Trigonal Ge18SnC5 from first principles

This crystal was derived from Ge3Si (P3m1; itself made from Ge by substitution) by replacing Si by Sn, then replacing 83.3% of the Sn by C in an ordered pattern.

How was it computed?
GPAW relaxed the cell in PBEsol, with GPAW's PBE PAW data sets, plane waves to 550 eV, Gaussian smearing of 0.1 eV. That geometry also served for LAK (VASP). A copy was also relaxed with the machine-learned potential SevenNet-l3i5.

Computing times, on virtual CPUs of a shared server
Method | k-points | One run
PBEsol (GPAW) | 5×5×2 | 3.5 min on 4 CPUs
LAK (VASP) | 5×5×2 | not given
SevenNet-l3i5 | n/a | 1.8 s on 1 CPU
One run is the wall time to compute the 24-atom cell from scratch, at fixed geometry with those k-points, plus any analysis of its bands, orbitals and charges, which differs between methods.

The density of states is a broadened average over interpolated bands, and can be 20% or more from the value at the Fermi level itself. The formation energy's elemental references include diamond-cubic C.

Where are the atoms?
data_Ge18SnC5
_symmetry_space_group_name_H-M 'P31m'
_symmetry_Int_Tables_number 157
_cell_length_a 6.426
_cell_length_b 6.426
_cell_length_c 12.273
_cell_angle_alpha 90
_cell_angle_beta 90
_cell_angle_gamma 120
loop_
_atom_site_label
_atom_site_fract_x
_atom_site_fract_y
_atom_site_fract_z
C1 0 0.3431 0.8968
C2 0.3333 0.6667 0.6775
Sn1 0 0 0.6577
Ge1 0 0.3464 0.4209
Ge2 0 0.4006 0.6206
Ge3 0 0.3417 0.059
Ge4 0 0.6755 0.3391
Ge5 0.3333 0.6667 0.8453
Ge6 0 0 0.8641
Ge7 0 0.6749 0.1412

What is known of its stability?
At 0 K, SevenNet-l3i5 finds it unstable, with imaginary vibration at the zone centre (down to 36i cm⁻¹). In PBEsol it is unstable against its elements.

What does the calculation predict?
Property | Method and value
Formation energy (eV/atom) | PBEsol gives 0.482, SevenNet-l3i5 gives 0.430
Volume per atom (Å³) | PBEsol gives 18.29, SevenNet-l3i5 gives 18.51
Density of states within 0.4 eV of E_F (states/eV per atom) | PBEsol gives 0.15, LAK gives 0.10

It has no band gap in PBEsol.